Relaxed structures from a DFT study of Li on Sr's site in SrTiO3 (Pm-3m)

They can include metastable forms and reference structures, such as a clean host or a free molecule. Learned potentials proposed many of the starting structures, and made any amorphous part.

A periodic cell (LiO36Sr11Ti12, charge -1), relaxed in r2SCAN:
60
Lattice="3.9067 7.8133 3.9067 3.9067 3.9067 -7.8133 -3.9067 7.8133 -3.9067" pbc="T T T"
O -0.003 9.716 -9.7
O 2.01 11.72 -9.69
Sr -0.002 11.72 -7.853
O 1.891 5.915 -7.787
O 1.96 9.748 -7.801
O 1.962 13.698 -7.802
Ti 1.982 5.836 -5.905
O -0.004 9.749 -5.87
Ti -1.961 9.758 -5.881
Ti 1.954 9.755 -5.888
O 3.915 9.783 -5.864
O 1.94 11.72 -5.86
Ti 1.948 13.675 -5.895
O 3.912 13.656 -5.86
O 1.9 3.908 -5.791
O -0.008 5.883 -5.847
O 3.91 5.911 -5.805
O -1.986 7.812 -5.814
O 1.961 7.819 -5.817
O 5.895 11.72 -5.812
O 1.95 15.621 -5.821
O -1.896 5.809 -3.881
O 1.939 5.862 -3.892
Sr -0.02 7.806 -3.93
Sr 3.904 7.812 -3.925
O 5.808 9.714 -3.883
O -1.882 9.821 -3.886
O 1.951 9.788 -3.901
Sr 0.001 11.72 -3.919
Sr 3.932 11.717 -3.927
O 1.953 13.666 -3.89
Sr 3.908 15.625 -3.926
Ti -1.988 5.886 -2.001
Ti 1.928 5.853 -1.982
O 3.905 5.858 -1.954
Ti -1.977 9.739 -2.009
Ti 1.942 9.771 -1.97
Ti 5.879 9.797 -2.005
Ti 1.963 13.678 -1.963
O 0.002 1.921 -1.901
O -1.931 3.895 -1.936
O 1.942 3.902 -1.944
O 0.005 5.856 -1.92
O 1.954 7.815 -1.947
O 0.011 9.77 -1.924
O 3.901 9.762 -1.939
O -1.928 11.732 -1.941
O 1.949 11.725 -1.933
O 0.006 13.705 -1.914
Sr 3.912 7.819 -0.107
Sr -0.01 3.884 -0.023
O 1.977 5.872 0.011
Sr -0.007 7.811 -0.015
O 1.973 9.756 0.018
O 5.839 9.757 0.025
Sr -0.011 11.74 -0.027
Sr 3.901 11.72 -0.016
Ti 1.965 5.855 1.94
Ti 1.956 9.768 1.95
Li 3.909 7.805 2.909

A periodic cell (LiO36Sr11Ti12, charge +1), relaxed in r2SCAN:
60
Lattice="3.9067 7.8133 3.9067 3.9067 3.9067 -7.8133 -3.9067 7.8133 -3.9067" pbc="T T T"
O 0.74 12.337 -10.164
O 2.054 15.611 -9.633
O 2.032 9.996 -7.877
O 1.919 13.477 -7.866
Sr -0.026 11.715 -7.77
Sr 3.94 15.657 -7.759
O 3.952 5.832 -6.006
O 2.004 7.771 -6.004
O 0.041 9.799 -5.978
O 1.876 15.597 -5.985
Ti 1.98 9.795 -5.852
O 3.937 13.772 -5.945
O -0.01 5.78 -5.769
Ti 1.845 5.827 -5.849
O -1.833 7.803 -5.794
O 3.936 9.687 -5.817
Ti -1.933 9.767 -5.804
Ti 5.878 9.789 -5.799
O 0.013 13.552 -5.823
Ti 5.908 13.569 -5.792
Ti 1.999 13.694 -5.845
O 3.938 17.407 -5.75
O 1.978 3.895 -5.722
O 2.074 11.702 -5.747
Sr 0.086 7.823 -3.962
O 2.036 5.975 -3.93
Sr 3.908 7.844 -3.854
O 1.903 9.664 -3.92
O 5.93 9.838 -3.908
O -1.725 9.959 -3.929
Sr 3.898 11.706 -3.872
Sr 0.084 11.776 -3.93
O 5.731 13.558 -3.907
O 2.03 13.738 -3.908
Sr 3.877 15.6 -3.867
O 1.813 3.91 -2.085
O -0.04 6.107 -2.034
O 3.916 9.834 -2.035
O 1.836 11.702 -1.994
O 0.004 13.745 -2.036
Ti -1.911 5.67 -1.92
Ti 1.988 5.881 -1.926
O 2.115 7.803 -1.853
O -0.001 9.49 -1.892
Ti 2.036 9.768 -1.91
Ti 5.95 9.809 -1.936
Ti -1.803 9.863 -1.934
Ti 1.89 13.72 -1.879
O 0.023 1.792 -1.794
O -1.751 3.887 -1.828
Sr 0.09 3.872 0.025
O 1.904 5.738 -0.009
Sr 3.964 7.818 0.013
O 5.782 9.663 -0.008
O 2.057 9.843 0.021
Sr 3.946 11.678 -0.008
O 1.897 13.645 0.048
Sr 0.07 7.791 0.063
O 1.873 7.793 1.85
Li 3.875 7.95 3.638

A periodic cell (LiO36Sr11Ti12, charge -1), relaxed in r2SCAN:
60
Lattice="3.9067 7.8133 3.9067 3.9067 3.9067 -7.8133 -3.9067 7.8133 -3.9067" pbc="T T T"
Li 0.178 11.743 -10.852
O 0.009 9.975 -9.804
Sr 0.018 7.818 -7.784
O 1.976 9.903 -7.845
O 1.912 13.556 -7.845
Sr 0.026 11.72 -7.742
O 2.104 7.819 -6.009
O 2.11 15.643 -6
O 3.911 5.681 -5.949
Ti 1.976 5.857 -5.856
O 0.01 6 -5.853
O 0.014 9.658 -5.916
O 3.906 9.904 -5.87
O 3.909 13.552 -5.932
O 5.711 7.809 -5.78
Ti -1.957 9.745 -5.811
Ti 1.984 9.769 -5.84
Ti 5.905 9.816 -5.812
O 1.833 11.729 -5.768
Ti 1.994 13.694 -5.834
O 5.705 15.65 -5.774
Sr 0.032 3.92 -3.903
O 1.999 5.988 -3.941
Sr 0.016 7.823 -3.892
Sr 3.931 7.832 -3.89
O 1.933 9.643 -3.929
O 5.833 9.84 -3.94
O -1.868 9.933 -3.939
Sr 0.03 11.728 -3.899
Sr 3.94 11.738 -3.899
O 5.781 13.619 -3.944
O 1.997 13.801 -3.938
O 1.953 17.483 -3.945
O 2.081 3.923 -2.106
O -1.834 7.822 -2.126
O 2.087 11.725 -2.125
O 0.009 2.132 -1.991
O 0.006 5.749 -1.997
O 3.913 9.638 -1.986
O 0.007 13.517 -2.032
Ti -1.927 5.866 -1.943
Ti 1.981 5.862 -1.923
O 3.919 6.003 -1.943
O 1.833 7.82 -1.857
Ti -1.933 9.788 -1.938
Ti 1.986 9.792 -1.924
Ti 5.898 9.795 -1.944
O 0.004 9.9 -1.932
O 5.709 11.73 -1.887
Ti 1.951 13.712 -1.901
O 1.878 15.639 -1.914
Sr 0.041 3.893 0.016
O 1.938 5.732 -0.025
Sr 0.018 7.822 0.009
Sr 3.936 7.833 0.026
O 1.989 9.921 -0.027
Sr 0.033 11.75 0.014
O 1.986 13.511 -0.035
O 2.025 7.826 1.75
Ti 2 9.753 1.999

A periodic cell (LiO36Sr11Ti12, charge -1), relaxed in r2SCAN:
60
Lattice="3.9067 7.8133 3.9067 3.9067 3.9067 -7.8133 -3.9067 7.8133 -3.9067" pbc="T T T"
O -0.015 9.813 -9.693
O 2.014 9.923 -7.856
O 1.84 13.511 -7.862
Sr 0.044 7.81 -7.824
Sr 0.015 11.713 -7.838
O 3.895 5.692 -6.05
O 2.06 7.801 -6.04
O -0.012 9.632 -5.967
O 3.879 13.567 -5.986
O 2.027 15.612 -6.047
Ti 2.018 5.826 -5.887
Ti -1.923 9.757 -5.862
Ti 1.997 9.764 -5.861
O -0.021 5.977 -5.81
O 5.708 7.795 -5.77
O 3.892 9.871 -5.834
O 1.825 11.716 -5.752
Ti 1.988 13.686 -5.837
O 5.743 15.616 -5.756
O -2.112 7.804 -5.682
O 2.049 5.981 -3.962
Sr 0.014 3.907 -3.899
Sr 0.057 7.804 -3.918
Sr 3.927 7.827 -3.892
O 1.88 9.624 -3.946
O 5.864 9.838 -3.939
O -1.887 9.912 -3.945
Sr 0.023 11.712 -3.915
Sr 3.939 11.719 -3.9
O 5.701 13.575 -3.949
O 2.02 13.837 -3.928
O 1.877 17.408 -3.933
Li -3.241 8.257 -3.718
O -1.877 7.8 -2.192
O 2.048 3.893 -2.138
O -0.005 5.753 -2.056
O 2.043 11.709 -2.147
O -0.019 13.503 -2.087
Ti -1.936 5.889 -1.98
O 3.891 9.643 -2.039
Ti 5.918 9.789 -1.971
O -0.017 2.074 -1.934
Ti 1.984 5.862 -1.936
O 3.894 5.963 -1.901
O 1.826 7.805 -1.867
Ti -1.915 9.805 -1.931
Ti 2.002 9.787 -1.937
O -0.019 9.87 -1.905
Ti 1.971 13.707 -1.91
O 5.691 11.698 -1.831
Sr 0.034 3.905 -0.004
O 1.876 5.709 -0.041
Sr 0.026 7.812 0
Sr 3.933 7.816 0.029
O 2.009 9.901 -0.038
Sr 0.03 11.738 0.014
O 1.916 13.451 -0.027
O 1.99 7.804 1.735
Ti 2.02 5.912 1.993
Ti 2.006 9.765 1.993

A periodic cell (LiO78Sr25Ti26, charge -1), relaxed in r2SCAN:
130
Lattice="11.72 3.9067 0 0 11.72 -3.9067 3.9067 0 11.72" pbc="T T T"
Ti 1.923 9.793 -2.007
Ti 5.847 9.765 -1.962
O 7.816 9.753 -1.964
Ti 9.765 9.779 -1.961
O 5.86 11.716 -1.957
Ti 9.791 13.702 -2.005
O 1.963 7.802 -1.94
O 3.919 9.753 -1.939
O 2.008 11.719 -1.91
O 9.759 11.709 -1.934
O 11.723 13.619 -1.913
O 7.808 13.667 -1.947
O 2.021 2.012 0.004
Sr 3.911 3.907 -0.003
Sr 7.843 3.908 -0.015
O 1.953 5.847 -0.005
O 5.874 5.864 -0.005
O 9.704 5.923 0.004
Sr 3.898 7.819 -0.015
Sr 7.818 7.811 -0.006
Sr 11.722 7.787 -0.016
O 9.763 9.747 -0.003
O 1.958 9.756 0.002
O 5.874 9.764 -0.003
Sr 3.902 11.719 -0.024
Sr 7.827 11.73 -0.02
Sr 11.717 11.719 -0.014
O 9.761 13.671 0.006
Ti 1.929 1.925 1.898
Ti 5.861 1.954 1.94
O 5.867 3.911 1.944
Ti 1.958 5.844 1.945
Ti 9.799 5.833 1.9
O 3.908 5.868 1.944
Ti 5.876 5.861 1.945
Ti 1.951 9.762 1.919
O 3.91 9.771 1.947
Ti 5.866 9.768 1.939
Ti 9.773 9.754 1.947
O 11.721 9.767 1.948
O 5.86 11.724 1.946
O 9.767 11.721 1.949
Ti 9.769 13.671 1.928
O 3.917 1.959 1.968
O 1.965 3.915 1.967
O 9.716 3.908 1.995
O 7.807 5.871 1.971
O 11.722 5.913 1.99
O 1.954 7.817 1.96
O 5.86 7.822 1.956
O 9.761 7.823 1.972
O 7.812 9.772 1.959
O 11.723 13.675 1.953
Sr 3.902 11.721 3.821
O 1.954 1.965 3.911
O 5.868 1.959 3.906
Sr 3.9 3.897 3.885
Sr 7.822 3.907 3.889
Sr 11.719 3.905 3.856
O 1.956 5.859 3.906
O 5.85 5.855 3.903
O 9.769 5.868 3.913
Sr 3.908 7.815 3.888
Sr 7.824 7.805 3.887
Sr 11.722 7.81 3.892
O 5.848 9.784 3.906
O 9.773 9.777 3.906
Sr 7.82 11.722 3.889
Sr 11.725 11.724 3.895
O 9.772 13.673 3.903
O 13.688 13.69 3.909
Ti 5.863 1.958 5.843
Ti 9.766 5.858 5.837
Ti 13.67 5.862 5.829
O 5.845 7.818 5.841
O 7.812 9.788 5.841
O 13.692 11.725 5.84
Ti 9.769 13.672 5.845
O 11.726 13.693 5.846
Ti 13.681 13.681 5.849
O 1.953 0.003 5.85
O 3.909 1.955 5.852
O 7.811 1.955 5.87
O 5.862 3.907 5.868
O 9.767 3.91 5.858
O 3.906 5.855 5.86
Ti 5.856 5.863 5.851
O 7.809 5.869 5.854
O 11.721 5.865 5.866
O 9.762 7.821 5.86
O 13.673 7.816 5.872
O 3.909 9.801 5.894
Ti 5.856 9.775 5.851
Ti 9.77 9.77 5.853
O 11.723 9.772 5.861
Ti 13.675 9.77 5.854
O 5.827 11.719 5.893
O 9.781 11.723 5.858
Li 3.909 11.716 6.858
O 5.844 1.938 7.814
Sr 3.903 3.909 7.803
Sr 7.814 3.907 7.805
Sr 11.721 3.906 7.793
O 13.693 5.841 7.816
O 5.861 5.873 7.806
O 9.761 5.857 7.812
Sr 3.903 7.843 7.804
Sr 7.816 7.81 7.811
Sr 11.723 7.808 7.808
O 5.925 9.705 7.816
O 9.758 9.766 7.808
O 13.676 9.782 7.807
Sr 7.79 11.723 7.802
Sr 11.719 11.722 7.813
O 13.617 13.61 7.819
O 9.767 13.673 7.806
O 7.813 1.933 9.746
O 5.846 3.899 9.745
O 11.725 5.836 9.744
O 13.691 7.805 9.743
O 3.91 1.918 9.805
Ti 5.855 1.951 9.758
O 9.756 3.901 9.764
O 13.712 3.905 9.803
O 7.815 5.849 9.765
O 3.908 5.863 9.761
Ti 5.856 5.871 9.759
Ti 9.769 5.855 9.756
Ti 13.681 5.856 9.756
O 9.774 7.805 9.761

A periodic cell (LiO78Sr25Ti26, charge +1), relaxed in r2SCAN:
130
Lattice="11.72 3.9067 0 0 11.72 -3.9067 3.9067 0 11.72" pbc="T T T"
Ti 5.838 9.784 -1.96
Ti 9.745 9.777 -1.978
O 3.84 10.041 -2.01
O 9.604 11.707 -2.042
Ti 9.812 13.701 -2.003
O 7.779 13.776 -2.042
Ti 1.944 9.593 -1.944
O 7.789 9.614 -1.94
O 6.007 11.712 -1.916
O 11.7 13.491 -1.879
O 2.122 7.82 -1.828
Sr 3.964 3.936 -0.051
O 1.96 10.058 -0.086
O 2.13 2.171 -0.043
Sr 7.796 3.884 -0.04
O 1.88 5.705 -0.022
O 9.598 5.775 -0.02
O 5.909 5.924 -0.011
Sr 3.949 7.802 0.019
Sr 7.787 7.818 -0.027
Sr 11.696 7.793 -0.035
O 5.806 9.702 -0.02
O 9.788 9.804 -0.016
Sr 7.811 11.712 -0.006
Sr 11.646 11.687 0.003
O 9.673 13.583 -0.014
Sr 3.964 11.715 0.057
O 0.733 0.586 1.518
O 1.894 7.83 1.731
O 11.739 5.78 1.775
Ti 5.919 1.939 1.949
Ti 2.06 2.071 1.946
O 5.71 3.896 1.893
Ti 9.625 5.808 1.915
Ti 1.911 5.936 1.931
O 3.88 5.922 1.873
Ti 5.782 5.859 1.949
O 9.85 7.745 1.867
O 3.886 9.719 1.949
O 7.815 9.73 1.899
Ti 9.745 9.746 1.944
Ti 1.925 9.813 1.946
O 5.831 11.706 1.88
Ti 9.744 13.666 1.925
O 11.704 13.706 1.861
O 3.856 1.677 1.985
O 7.777 5.803 2.024
O 5.875 7.806 2.002
O 11.716 9.737 1.985
Ti 5.839 9.767 1.97
O 9.78 11.693 2.003
O 7.793 13.628 2.014
O 1.993 3.902 2.097
O 9.75 3.894 2.075
O 1.868 1.752 3.841
O 5.89 2.012 3.887
Sr 3.927 3.943 3.945
Sr 7.783 3.882 3.913
Sr 11.654 3.898 3.909
O 5.781 5.82 3.899
O 9.829 5.933 3.885
O 1.991 6.012 3.868
Sr 7.767 7.827 3.914
Sr 11.677 7.84 3.92
Sr 3.888 7.851 3.917
O 9.707 9.676 3.886
O 5.877 9.834 3.898
Sr 3.885 11.733 3.925
Sr 7.789 11.72 3.896
Sr 11.684 11.746 3.907
O 13.612 13.547 3.865
O 9.836 13.733 3.877
O 13.605 7.808 5.689
O 3.888 1.998 5.755
O 9.687 3.904 5.778
O 7.793 5.938 5.779
Ti 9.754 5.862 5.82
Ti 13.656 5.867 5.844
O 5.754 7.845 5.816
Ti 9.732 9.763 5.846
O 11.705 9.835 5.787
Ti 13.65 9.797 5.834
O 3.887 9.872 5.791
O 9.665 11.719 5.768
Ti 9.749 13.683 5.83
Ti 5.845 1.959 5.886
O 5.903 3.916 5.92
O 3.891 5.789 5.888
O 11.709 5.805 5.902
Ti 5.839 5.878 5.865
O 9.819 7.815 5.911
O 7.789 9.689 5.89
Ti 5.813 9.795 5.905
O 5.975 11.738 5.906
O 13.741 11.724 5.936
O 11.706 13.581 5.899
Ti 13.659 13.712 5.869
O 13.708 3.908 5.987
Sr 7.858 11.714 7.735
O 5.737 1.881 7.792
Sr 3.871 3.911 7.777
Sr 7.809 3.901 7.789
Sr 11.685 3.92 7.789
O 9.683 5.803 7.792
O 5.894 5.975 7.803
O 13.749 5.967 7.789
Sr 3.858 7.823 7.784
Sr 7.821 7.79 7.765
Sr 11.704 7.821 7.786
O 13.612 9.667 7.784
O 9.78 9.832 7.794
Sr 11.707 11.724 7.787
O 9.668 13.619 7.789
O 13.685 13.738 7.798
O 5.806 9.778 7.851
O 7.804 2.062 9.628
O 5.69 3.907 9.608
O 13.523 3.904 9.62
Ti 9.76 5.875 9.732
O 11.693 5.998 9.666
O 9.569 7.83 9.692
O 15.615 9.921 9.704
Ti 5.842 1.913 9.808
O 9.858 3.916 9.806
O 7.784 5.727 9.801
Ti 5.841 5.755 9.755
Ti 13.671 5.863 9.773
O 13.806 7.801 9.824
O 3.892 1.786 9.908
Li 3.867 0.161 11.364

A periodic cell (LiO36Sr11Ti12, charge -1), relaxed in r2SCAN:
60
Lattice="3.9067 7.8133 3.9067 3.9067 3.9067 -7.8133 -3.9067 7.8133 -3.9067" pbc="T T T"
O 1.808 11.737 -9.66
O 1.892 6.031 -7.825
Sr 0.016 7.84 -7.807
O 1.969 9.655 -7.828
Sr 0.027 11.733 -7.821
O 1.942 13.818 -7.827
O 2.054 11.732 -6.004
Ti 2.02 5.855 -5.872
O 3.895 9.647 -5.853
Ti -1.932 9.769 -5.857
Ti 2.003 9.782 -5.852
O -0.017 9.89 -5.877
O -0.008 13.563 -5.851
O 3.895 13.813 -5.895
O 3.89 6.03 -5.839
O 1.817 7.831 -5.751
O 5.678 11.733 -5.809
Ti 1.998 13.707 -5.85
O 3.891 17.438 -5.808
O 1.814 15.634 -5.745
O 1.936 2.09 -3.914
Sr 0.041 3.915 -3.903
O 1.958 5.751 -3.913
O -2.023 6.072 -3.922
Sr 0.081 7.826 -3.901
Sr 3.931 7.829 -3.894
O -1.977 9.593 -3.919
O 5.834 9.611 -3.922
O 1.935 9.919 -3.913
Sr 0.034 11.742 -3.905
Sr 3.957 11.743 -3.895
O 1.986 13.549 -3.919
Li -3.033 7.835 -3.756
O 2.05 7.828 -2.096
O -1.86 11.722 -2.127
O -0.02 13.745 -2.053
O 2.028 15.64 -2.119
O -0.018 5.995 -2.002
O -0.012 9.661 -1.967
Ti -1.922 9.792 -1.953
Ti 5.923 9.814 -1.976
O 3.897 9.888 -1.975
O 5.911 11.734 -2.045
Ti -1.928 5.873 -1.95
Ti 1.985 5.87 -1.939
Ti 1.996 9.793 -1.929
O 3.881 13.584 -1.924
Ti 1.983 13.707 -1.937
O 1.829 3.916 -1.827
O 1.83 11.742 -1.82
Sr 0.033 3.908 0.016
O 1.907 6.002 -0.022
Sr 0.027 7.836 0.001
Sr 3.934 7.84 0.017
O 1.947 9.652 -0.019
Sr 0.032 11.758 0.015
O 2.045 11.748 1.784
O 3.886 9.72 1.903
Ti 2.02 5.906 1.98
Ti 2.014 9.752 1.988

A periodic cell (LiO78Sr25Ti26, charge -1), relaxed in r2SCAN:
130
Lattice="11.72 3.9067 0 0 11.72 -3.9067 3.9067 0 11.72" pbc="T T T"
Li 0.869 11.723 -3.788
O 2.016 7.819 -2.095
Ti 1.951 9.766 -1.955
Ti 5.863 9.767 -1.955
Ti 9.771 9.768 -1.961
O 11.707 9.839 -1.979
O 3.885 9.851 -2
O 5.915 11.718 -2.047
O 7.791 13.745 -1.967
Ti 9.81 13.693 -1.989
O 5.762 7.816 -1.882
O 7.794 9.69 -1.944
O 1.834 11.718 -1.895
O 9.667 11.715 -1.895
O 11.697 13.548 -1.904
O 1.894 1.797 -0.016
O 5.845 2.034 -0.01
Sr 3.924 3.906 -0.013
Sr 7.848 3.907 -0.008
O 5.848 5.77 -0.01
O 1.927 5.978 -0.018
O 9.711 5.968 -0.012
Sr 3.909 7.811 -0.002
Sr 7.815 7.81 -0.008
Sr 11.721 7.783 -0.004
O 1.971 9.675 -0.022
O 9.773 9.694 -0.011
O 5.818 9.857 -0.013
Sr 3.901 11.722 -0.003
Sr 7.818 11.726 -0.018
Sr 11.706 11.711 0.002
O 9.731 13.73 -0.009
O 2.016 3.899 1.809
O 5.915 7.817 1.849
O 2.005 11.718 1.846
O 3.884 1.868 1.921
Ti 5.883 1.956 1.948
O 9.782 3.904 1.925
O 7.79 5.788 1.946
Ti 9.811 5.824 1.916
Ti 1.958 5.859 1.941
O 3.89 5.932 1.933
Ti 5.878 5.862 1.942
Ti 9.763 9.743 1.944
O 7.799 9.848 1.915
O 9.827 11.717 1.883
O 7.799 13.602 1.942
Ti 9.76 13.66 1.925
O 11.706 13.744 1.914
Ti 1.958 1.949 1.953
O 5.763 3.907 2.037
O 11.695 5.982 1.996
O 1.864 7.81 2.028
O 9.665 7.816 2.014
O 3.894 9.696 1.964
O 11.707 9.683 1.957
Ti 1.946 9.772 1.965
Ti 5.856 9.768 1.958
O 5.776 11.72 2.038
O 5.836 1.857 3.896
O 1.96 2.038 3.885
Sr 3.902 3.907 3.903
Sr 7.821 3.905 3.886
Sr 11.718 3.904 3.879
O 1.953 5.757 3.887
O 9.734 5.801 3.9
O 5.84 5.965 3.901
Sr 3.9 7.816 3.9
Sr 7.814 7.802 3.894
Sr 11.711 7.813 3.907
O 5.881 9.666 3.895
O 9.728 9.831 3.9
Sr 3.9 11.724 3.925
Sr 7.815 11.719 3.895
Sr 11.716 11.728 3.904
O 9.752 13.603 3.895
O 13.63 13.753 3.884
O 5.906 3.906 5.744
O 5.891 11.717 5.732
O 11.706 5.795 5.825
Ti 9.759 5.851 5.834
O 9.804 7.814 5.786
O 3.882 9.763 5.768
O 11.704 9.82 5.829
Ti 13.668 9.786 5.849
O 13.701 11.711 5.752
Ti 9.789 13.674 5.845
O 3.894 2.014 5.861
Ti 5.852 1.957 5.863
O 9.689 3.905 5.918
O 3.895 5.807 5.856
Ti 5.854 5.864 5.857
O 7.798 5.917 5.856
Ti 13.667 5.867 5.87
O 13.6 7.81 5.927
O 7.794 9.714 5.884
Ti 5.844 9.781 5.872
Ti 9.762 9.761 5.852
O 9.692 11.717 5.922
O 11.701 13.6 5.85
Ti 13.708 13.712 5.883
O 5.803 7.815 5.974
O 5.862 2.055 7.801
Sr 3.897 3.908 7.814
Sr 7.814 3.899 7.807
Sr 11.716 3.908 7.801
O 5.847 5.738 7.805
O 13.634 5.781 7.791
O 9.759 5.934 7.802
Sr 3.906 7.839 7.809
Sr 7.826 7.807 7.802
Sr 11.728 7.806 7.815
O 9.774 9.694 7.804
O 13.645 9.845 7.798
O 5.789 9.919 7.797
Sr 7.869 11.725 7.804
Sr 11.724 11.723 7.804
O 13.627 13.557 7.797
O 3.881 1.942 9.685
O 9.814 3.904 9.68
O 13.715 7.815 9.674
Ti 5.854 1.939 9.777
O 7.791 2.007 9.771
O 13.547 3.904 9.772
O 7.798 5.789 9.757
Ti 13.714 5.836 9.791
Ti 5.869 5.852 9.758
Ti 9.787 5.86 9.754
O 11.699 5.937 9.756
O 5.787 3.902 9.882

A periodic cell (LiO36Sr11Ti12, charge -1), relaxed in r2SCAN:
60
Lattice="3.9067 7.8133 3.9067 3.9067 3.9067 -7.8133 -3.9067 7.8133 -3.9067" pbc="T T T"
O -0.005 9.881 -9.696
O 1.978 9.795 -7.813
Sr -0.004 11.707 -7.849
O 1.944 13.642 -7.818
Ti 1.996 5.828 -5.914
O 2.136 7.818 -5.881
O -0.015 9.553 -5.898
Ti -1.982 9.73 -5.881
Ti 1.939 9.75 -5.894
O 3.918 9.963 -5.851
O 3.912 13.459 -5.891
Ti 1.958 13.664 -5.909
O 2.123 15.611 -5.887
O 3.907 5.739 -5.839
O -0.015 6.056 -5.846
O 5.692 7.819 -5.828
O 1.755 11.71 -5.835
O 5.685 15.619 -5.838
Sr 3.918 15.621 -3.952
O 1.952 5.894 -3.913
Sr -0.012 7.796 -3.932
Sr 3.901 7.797 -3.929
O 1.926 9.739 -3.915
O 5.859 9.767 -3.903
O -1.877 9.862 -3.907
Sr 0.001 11.712 -3.926
Sr 3.932 11.705 -3.925
O 1.97 13.706 -3.907
O 5.781 13.695 -3.902
O 2.137 3.906 -1.998
O 0.001 5.677 -1.962
Ti 1.94 5.831 -1.995
Ti -1.989 5.862 -2.014
O 3.907 6.026 -1.955
O 3.904 9.588 -1.986
Ti -1.975 9.716 -2.024
Ti 1.948 9.75 -1.977
Ti 5.887 9.788 -2.009
O 2.131 11.717 -1.987
O 0.002 13.492 -1.955
Ti 1.977 13.66 -1.986
O 0 2.178 -1.941
O -1.745 7.813 -1.949
O 1.782 7.81 -1.932
O 0.005 9.938 -1.93
O 5.654 11.721 -1.886
O 1.696 15.622 -1.884
Sr 3.909 7.804 -0.078
Sr -0.014 3.89 -0.023
O 1.948 5.835 -0.002
Sr -0.002 7.798 -0.032
O 5.817 9.712 0.007
O 1.983 9.778 0.001
Sr -0.004 11.712 -0.027
Sr 3.898 11.707 -0.012
O 1.969 13.601 0.004
Ti 1.95 5.826 1.929
O 2.205 7.811 1.961
Ti 1.98 9.737 1.951
Li 3.882 7.499 3.062

A periodic cell (LiO78Sr25Ti26, charge -1), relaxed in r2SCAN:
130
Lattice="11.72 3.9067 0 0 11.72 -3.9067 3.9067 0 11.72" pbc="T T T"
Ti 1.918 9.788 -2.003
Ti 5.846 9.767 -1.961
Ti 9.762 9.773 -1.958
O 7.811 13.56 -1.954
Ti 9.794 13.699 -2.004
O 1.836 7.815 -1.919
O 3.915 9.64 -1.946
O 7.813 9.906 -1.948
O 2.107 11.728 -1.926
O 5.743 11.723 -1.929
O 9.886 11.721 -1.944
O 11.722 13.749 -1.899
O 2.022 2.047 0.011
Sr 3.913 3.912 0.005
Sr 7.845 3.907 -0.005
O 1.946 5.842 0.003
O 5.883 5.892 0.001
O 9.704 5.924 0.011
Sr 3.901 7.817 -0.01
Sr 7.822 7.815 -0.005
Sr 11.723 7.795 0.003
O 5.861 9.746 0.004
O 1.971 9.788 0.01
O 9.772 9.771 0.004
Sr 3.907 11.725 -0.013
Sr 7.829 11.734 -0.018
Sr 11.719 11.722 -0.018
O 9.751 13.671 0.011
Ti 1.932 1.922 1.913
Ti 5.861 1.956 1.946
O 5.98 3.916 1.927
Ti 1.965 5.84 1.949
O 3.909 5.761 1.945
Ti 9.807 5.824 1.904
Ti 5.885 5.86 1.947
O 2.077 7.826 1.949
Ti 9.778 9.749 1.948
Ti 1.955 9.762 1.916
Ti 5.867 9.768 1.939
O 5.983 11.73 1.925
Ti 9.771 13.673 1.924
O 3.912 2.079 1.979
O 1.854 3.924 1.992
O 9.621 3.916 2.006
O 11.723 5.818 1.995
O 7.81 5.988 1.98
O 5.746 7.827 1.991
O 9.87 7.827 1.967
O 7.811 9.659 1.961
O 3.91 9.897 1.963
O 11.72 9.897 1.961
O 9.645 11.729 1.963
O 11.724 13.558 1.951
O 1.949 1.955 3.919
O 5.877 1.992 3.914
Sr 3.903 3.898 3.891
Sr 7.819 3.908 3.895
Sr 11.721 3.909 3.863
O 5.843 5.835 3.912
O 1.965 5.883 3.913
O 9.774 5.885 3.917
Sr 3.907 7.816 3.897
Sr 7.834 7.803 3.887
Sr 11.724 7.805 3.891
O 5.856 9.822 3.916
O 9.763 9.771 3.913
Sr 3.9 11.725 3.858
Sr 7.823 11.727 3.88
Sr 11.723 11.723 3.886
O 9.782 13.695 3.911
O 13.68 13.691 3.918
Ti 9.767 5.861 5.835
Ti 13.672 5.86 5.839
O 6 7.827 5.82
Ti 9.755 13.676 5.847
Ti 13.663 13.678 5.843
O 3.909 1.833 5.853
Ti 5.862 1.958 5.859
O 7.812 2.096 5.886
O 5.723 3.915 5.896
O 9.901 3.917 5.85
O 13.551 3.918 5.872
O 7.809 5.732 5.856
Ti 5.859 5.864 5.854
O 3.907 6.013 5.872
O 11.722 6.009 5.878
O 9.619 7.827 5.876
O 13.818 7.826 5.861
O 3.911 9.645 5.893
O 11.722 9.627 5.859
Ti 5.865 9.771 5.851
Ti 9.772 9.775 5.854
Ti 13.677 9.77 5.856
O 7.81 9.946 5.855
O 5.652 11.729 5.933
O 9.935 11.73 5.852
O 13.53 11.734 5.861
O 11.73 13.851 5.864
Li 3.895 11.478 6.994
O 5.845 1.914 7.824
Sr 3.905 3.911 7.817
Sr 7.812 3.909 7.809
Sr 11.715 3.91 7.785
O 9.759 5.848 7.816
O 5.867 5.907 7.811
O 13.691 5.857 7.824
Sr 3.903 7.835 7.815
Sr 7.817 7.811 7.814
Sr 11.728 7.809 7.812
O 5.905 9.704 7.822
O 9.764 9.79 7.813
O 13.671 9.779 7.811
Sr 7.786 11.726 7.811
Sr 11.719 11.728 7.82
O 13.644 13.645 7.824
O 9.758 13.659 7.813
O 7.813 1.787 9.748
O 6.011 3.915 9.732
O 11.73 5.691 9.749
O 9.917 7.812 9.745
Ti 5.836 1.941 9.783
O 3.91 2.142 9.776
O 9.609 3.906 9.787
O 13.883 3.916 9.808
O 3.908 5.728 9.762
Ti 13.696 5.85 9.771
Ti 5.862 5.864 9.763
Ti 9.778 5.857 9.756
O 7.82 6.003 9.779
O 13.527 7.82 9.761
